Relaxed structures: Si

In pure Si, one Si atom in 64 was replaced by C, Zn or Ge. All runs used one cell of 64 atoms, in which the atoms and the lattice relaxed.

Si (Ia-3), relaxed in N12 (VASP):
{"group": "Ia-3", "cell": {"a": 6.472}, "sites": [["Si", "16c", 0.1032, 0.1032, 0.1032]]}

C substituting for Si in Si (Ia-3), 1 in 64, relaxed in r2SCAN (our DFT code):
{"group": "R3", "cell": {"a": 18.648, "c": 11.478}, "sites": [["C", "3a", 0, 0, 0.8436], ["Si", "3a", 0, 0, 0.1536], ["Si", "3a", 0, 0, 0.3539], ["Si", "3a", 0, 0, 0.6754], ["Si", "9b", 0.0008, 0.5004, 0.8503], ["Si", "9b", 0.0021, 0.5018, 0.1491], ["Si", "9b", 0.003, 0.4986, 0.6482], ["Si", "9b", 0.0149, 0.6317, 0.3833], ["Si", "9b", 0.0155, 0.1328, 0.3825], ["Si", "9b", 0.0156, 0.114, 0.8778], ["Si", "9b", 0.0164, 0.6335, 0.884], ["Si", "9b", 0.0339, 0.2107, 0.7185], ["Si", "9b", 0.034, 0.2138, 0.2119], ["Si", "9b", 0.0479, 0.3508, 0.946], ["Si", "9b", 0.048, 0.8499, 0.4525], ["Si", "9b", 0.0484, 0.8511, 0.9504], ["Si", "9b", 0.0531, 0.3524, 0.4473], ["Si", "9b", 0.1322, 0.1154, 0.6213], ["Si", "9b", 0.1323, 0.1184, 0.1212], ["Si", "9b", 0.15, 0.7015, 0.4516], ["Si", "9b", 0.1515, 0.7031, 0.9527], ["Si", "9b", 0.166, 0.334, 0.684], ["Si", "9b", 0.1821, 0.4662, 0.2162], ["Si", "9b", 0.1878, 0.4722, 0.7091]]}

C substituting for Si in Si (Ia-3), 1 in 64, relaxed in PBEsol (our DFT code):
{"group": "R3", "cell": {"a": 18.513, "c": 11.401}, "sites": [["C", "3a", 0, 0, 0.8439], ["Si", "3a", 0, 0, 0.1539], ["Si", "3a", 0, 0, 0.3569], ["Si", "3a", 0, 0, 0.6745], ["Si", "9b", 0.0013, 0.5006, 0.8522], ["Si", "9b", 0.0027, 0.5025, 0.1482], ["Si", "9b", 0.0031, 0.4973, 0.647], ["Si", "9b", 0.0128, 0.6301, 0.3822], ["Si", "9b", 0.0134, 0.1321, 0.3816], ["Si", "9b", 0.0152, 0.1121, 0.8776], ["Si", "9b", 0.0156, 0.6332, 0.8836], ["Si", "9b", 0.0347, 0.2114, 0.209], ["Si", "9b", 0.035, 0.2096, 0.7197], ["Si", "9b", 0.0474, 0.3519, 0.9442], ["Si", "9b", 0.0474, 0.8499, 0.4529], ["Si", "9b", 0.0481, 0.8497, 0.9513], ["Si", "9b", 0.0534, 0.3519, 0.4467], ["Si", "9b", 0.1314, 0.1201, 0.1235], ["Si", "9b", 0.1321, 0.1153, 0.6216], ["Si", "9b", 0.1499, 0.7015, 0.4517], ["Si", "9b", 0.1526, 0.7044, 0.9545], ["Si", "9b", 0.1655, 0.3346, 0.6861], ["Si", "9b", 0.1795, 0.4649, 0.2163], ["Si", "9b", 0.1889, 0.4733, 0.707]]}

C substituting for Si in Si (Ia-3), 1 in 64, relaxed in N12 (VASP) (doubtful: the cells may differ in a second way, such as a distortion that only some of them made, so their differences needn't come from the stated change):
{"group": "R3", "cell": {"a": 18.046, "c": 11.111}, "sites": [["C", "3a", 0, 0, 0.8514], ["Si", "3a", 0, 0, 0.1406], ["Si", "3a", 0, 0, 0.348], ["Si", "3a", 0, 0, 0.6812], ["Si", "9b", 0.0008, 0.8727, 0.1299], ["Si", "9b", 0.0017, 0.4914, 0.6606], ["Si", "9b", 0.0022, 0.5008, 0.1308], ["Si", "9b", 0.0032, 0.5027, 0.8711], ["Si", "9b", 0.0233, 0.1139, 0.887], ["Si", "9b", 0.0262, 0.72, 0.22], ["Si", "9b", 0.0357, 0.2053, 0.2036], ["Si", "9b", 0.0423, 0.2036, 0.7182], ["Si", "9b", 0.0445, 0.7103, 0.706], ["Si", "9b", 0.0456, 0.8372, 0.9549], ["Si", "9b", 0.0462, 0.3551, 0.9372], ["Si", "9b", 0.0542, 0.8608, 0.4498], ["Si", "9b", 0.0564, 0.3609, 0.4368], ["Si", "9b", 0.1263, 0.0008, 0.3783], ["Si", "9b", 0.1282, 0.1203, 0.6263], ["Si", "9b", 0.1388, 0.6964, 0.446], ["Si", "9b", 0.1647, 0.336, 0.6732], ["Si", "9b", 0.1651, 0.711, 0.9659], ["Si", "9b", 0.1841, 0.4662, 0.2235], ["Si", "9b", 0.1892, 0.0535, 0.0406]]}

Zn substituting for Si in Si (Ia-3), 1 in 64, relaxed in r2SCAN (our DFT code):
{"group": "R3", "cell": {"a": 18.842, "c": 11.435}, "sites": [["Si", "3a", 0, 0, 0.4121], ["Si", "3a", 0, 0, 0.6271], ["Si", "3a", 0, 0, 0.8636], ["Si", "9b", 0, 0.5004, 0.1009], ["Si", "9b", 0.0011, 0.5014, 0.8976], ["Si", "9b", 0.0118, 0.132, 0.1265], ["Si", "9b", 0.0156, 0.6328, 0.1339], ["Si", "9b", 0.0165, 0.1351, 0.6325], ["Si", "9b", 0.0178, 0.6339, 0.6351], ["Si", "9b", 0.0336, 0.2172, 0.4649], ["Si", "9b", 0.0344, 0.2199, 0.9667], ["Si", "9b", 0.0483, 0.3476, 0.7017], ["Si", "9b", 0.0496, 0.8489, 0.7002], ["Si", "9b", 0.0508, 0.3494, 0.2013], ["Si", "9b", 0.0516, 0.8552, 0.2004], ["Si", "9b", 0.1321, 0.1148, 0.3685], ["Si", "9b", 0.1338, 0.117, 0.8677], ["Si", "9b", 0.1502, 0.7008, 0.1998], ["Si", "9b", 0.1522, 0.7002, 0.7034], ["Si", "9b", 0.1666, 0.8323, 0.9353], ["Si", "9b", 0.1669, 0.334, 0.732], ["Si", "9b", 0.1815, 0.4655, 0.4671], ["Si", "9b", 0.1821, 0.4664, 0.9638], ["Zn", "3a", 0, 0, 0.0988]]}

Zn substituting for Si in Si (Ia-3), 1 in 64, relaxed in PBEsol (our DFT code):
{"group": "R3", "cell": {"a": 18.715, "c": 11.361}, "sites": [["Si", "3a", 0, 0, 0.1643], ["Si", "3a", 0, 0, 0.3815], ["Si", "3a", 0, 0, 0.6118], ["Si", "9b", 0.0022, 0.5026, 0.6453], ["Si", "9b", 0.0082, 0.13, 0.8737], ["Si", "9b", 0.0137, 0.6317, 0.8841], ["Si", "9b", 0.016, 0.1348, 0.3811], ["Si", "9b", 0.0187, 0.6347, 0.3867], ["Si", "9b", 0.0337, 0.2176, 0.2141], ["Si", "9b", 0.0344, 0.2206, 0.7162], ["Si", "9b", 0.0474, 0.3454, 0.4535], ["Si", "9b", 0.0486, 0.8476, 0.4504], ["Si", "9b", 0.0505, 0.3476, 0.9528], ["Si", "9b", 0.0519, 0.8575, 0.9507], ["Si", "9b", 0.1316, 0.1142, 0.1191], ["Si", "9b", 0.1334, 0.1172, 0.6182], ["Si", "9b", 0.1505, 0.7013, 0.9493], ["Si", "9b", 0.155, 0.7013, 0.4555], ["Si", "9b", 0.1659, 0.8317, 0.6872], ["Si", "9b", 0.1666, 0.8329, 0.4808], ["Si", "9b", 0.1666, 0.8329, 0.1847], ["Si", "9b", 0.1804, 0.4653, 0.2161], ["Si", "9b", 0.1805, 0.4655, 0.7126], ["Zn", "3a", 0, 0, 0.8469]]}

Zn substituting for Si in Si (Ia-3), 1 in 64, relaxed in N12 (VASP) (doubtful: the cells may differ in a second way, such as a distortion that only some of them made, so their differences needn't come from the stated change):
{"group": "R3", "cell": {"a": 18.247, "c": 11.087}, "sites": [["Si", "3a", 0, 0, 0.4167], ["Si", "3a", 0, 0, 0.6338], ["Si", "3a", 0, 0, 0.8611], ["Si", "9b", 0.0001, 0.3793, 0.8776], ["Si", "9b", 0.0001, 0.5026, 0.4064], ["Si", "9b", 0.0011, 0.6225, 0.1289], ["Si", "9b", 0.0011, 0.5022, 0.6168], ["Si", "9b", 0.0029, 0.3776, 0.3797], ["Si", "9b", 0.008, 0.5098, 0.8779], ["Si", "9b", 0.0243, 0.6388, 0.6416], ["Si", "9b", 0.028, 0.1406, 0.6325], ["Si", "9b", 0.0284, 0.2267, 0.9698], ["Si", "9b", 0.0326, 0.2257, 0.4727], ["Si", "9b", 0.0393, 0.8329, 0.7031], ["Si", "9b", 0.0509, 0.8668, 0.1983], ["Si", "9b", 0.132, 0.0035, 0.1197], ["Si", "9b", 0.1337, 0.109, 0.3666], ["Si", "9b", 0.1361, 0.1135, 0.8633], ["Si", "9b", 0.1426, 0.6985, 0.1892], ["Si", "9b", 0.1646, 0.7054, 0.7081], ["Si", "9b", 0.1652, 0.3365, 0.4201], ["Si", "9b", 0.1686, 0.4587, 0.9642], ["Si", "9b", 0.1721, 0.4643, 0.4593], ["Zn", "3a", 0, 0, 0.1009]]}

Ge substituting for Si in Si (Ia-3), 1 in 64, relaxed in r2SCAN (our DFT code):
{"group": "R3", "cell": {"a": 18.819, "c": 11.51}, "sites": [["Ge", "3a", 0, 0, 0.1015], ["Si", "3a", 0, 0, 0.3999], ["Si", "3a", 0, 0, 0.6019], ["Si", "3a", 0, 0, 0.8953], ["Si", "9b", 0, 0.5, 0.1011], ["Si", "9b", 0, 0.5002, 0.6008], ["Si", "9b", 0.0161, 0.633, 0.1329], ["Si", "9b", 0.0162, 0.1332, 0.6332], ["Si", "9b", 0.0164, 0.6333, 0.633], ["Si", "9b", 0.0167, 0.1353, 0.1336], ["Si", "9b", 0.0335, 0.2165, 0.4667], ["Si", "9b", 0.0336, 0.217, 0.9659], ["Si", "9b", 0.0494, 0.3493, 0.7005], ["Si", "9b", 0.0498, 0.8492, 0.2006], ["Si", "9b", 0.05, 0.8494, 0.7], ["Si", "9b", 0.05, 0.3495, 0.2006], ["Si", "9b", 0.133, 0.1167, 0.3668], ["Si", "9b", 0.1331, 0.117, 0.8664], ["Si", "9b", 0.1504, 0.7, 0.2], ["Si", "9b", 0.1507, 0.7002, 0.7003], ["Si", "9b", 0.1666, 0.8329, 0.2325], ["Si", "9b", 0.1667, 0.3336, 0.7322], ["Si", "9b", 0.1826, 0.4659, 0.9669], ["Si", "9b", 0.1829, 0.4663, 0.4664]]}

Ge substituting for Si in Si (Ia-3), 1 in 64, relaxed in PBEsol (our DFT code):
{"group": "R3", "cell": {"a": 18.679, "c": 11.438}, "sites": [["Ge", "3a", 0, 0, 0.101], ["Si", "3a", 0, 0, 0.4004], ["Si", "3a", 0, 0, 0.6051], ["Si", "3a", 0, 0, 0.8915], ["Si", "9b", 0, 0.4999, 0.1028], ["Si", "9b", 0.0001, 0.5003, 0.6018], ["Si", "9b", 0.0146, 0.6323, 0.1323], ["Si", "9b", 0.0153, 0.1329, 0.633], ["Si", "9b", 0.0155, 0.1348, 0.1331], ["Si", "9b", 0.0156, 0.6329, 0.6327], ["Si", "9b", 0.0339, 0.216, 0.4664], ["Si", "9b", 0.0342, 0.2164, 0.9653], ["Si", "9b", 0.0487, 0.3482, 0.7009], ["Si", "9b", 0.0492, 0.8483, 0.2013], ["Si", "9b", 0.0493, 0.8478, 0.7001], ["Si", "9b", 0.0494, 0.3481, 0.2012], ["Si", "9b", 0.1325, 0.117, 0.3674], ["Si", "9b", 0.1325, 0.1181, 0.8667], ["Si", "9b", 0.1512, 0.7005, 0.2001], ["Si", "9b", 0.1522, 0.7007, 0.7009], ["Si", "9b", 0.1664, 0.8329, 0.2315], ["Si", "9b", 0.1667, 0.3338, 0.7304], ["Si", "9b", 0.1812, 0.4652, 0.9665], ["Si", "9b", 0.1821, 0.466, 0.4661]]}
